Relaxed structures: Li2PdAl

In Li2PdAl, one Al atom in 8 was replaced by Zn, Ge or Hg. All runs used one cell of 32 atoms, in which the atoms and the lattice relaxed.

Zn substituting for Al in Li2PdAl (F-43m), 1 in 8, relaxed in PBE (Quantum ESPRESSO):
{"group": "F-43m", "cell": {"a": 12.202}, "sites": [["Al", "4b", 0, 0, 0.5], ["Al", "24g", 0.0012, 0.25, 0.25], ["Li", "4c", 0.25, 0.25, 0.25], ["Li", "4d", 0.25, 0.25, 0.75], ["Li", "16e", 0.1224, 0.1224, 0.1224], ["Li", "16e", 0.1251, 0.1251, 0.6251], ["Li", "24f", 0, 0, 0.2503], ["Pd", "16e", 0.1249, 0.1249, 0.3751], ["Pd", "16e", 0.1277, 0.1277, 0.8723], ["Zn", "4a", 0, 0, 0]]}

Ge substituting for Al in Li2PdAl (F-43m), 1 in 8, relaxed in PBE (Quantum ESPRESSO):
{"group": "F-43m", "cell": {"a": 12.194}, "sites": [["Al", "4b", 0, 0, 0.5], ["Al", "24g", 0.0009, 0.25, 0.75], ["Ge", "4a", 0, 0, 0], ["Li", "4c", 0.25, 0.25, 0.25], ["Li", "4d", 0.25, 0.25, 0.75], ["Li", "16e", 0.122, 0.122, 0.122], ["Li", "16e", 0.1258, 0.1258, 0.6258], ["Li", "24f", 0, 0, 0.2493], ["Pd", "16e", 0.1249, 0.1249, 0.8751], ["Pd", "16e", 0.125, 0.125, 0.375]]}

Hg substituting for Al in Li2PdAl (F-43m), 1 in 8, relaxed in PBE (Quantum ESPRESSO):
{"group": "F-43m", "cell": {"a": 12.28}, "sites": [["Al", "4b", 0, 0, 0.5], ["Al", "24g", 0.0013, 0.25, 0.25], ["Hg", "4a", 0, 0, 0], ["Li", "4c", 0.25, 0.25, 0.25], ["Li", "4d", 0.25, 0.25, 0.75], ["Li", "16e", 0.1249, 0.1249, 0.6249], ["Li", "16e", 0.1251, 0.1251, 0.1251], ["Li", "24f", 0, 0, 0.2488], ["Pd", "16e", 0.1248, 0.1248, 0.3752], ["Pd", "16e", 0.1329, 0.1329, 0.8671]]}
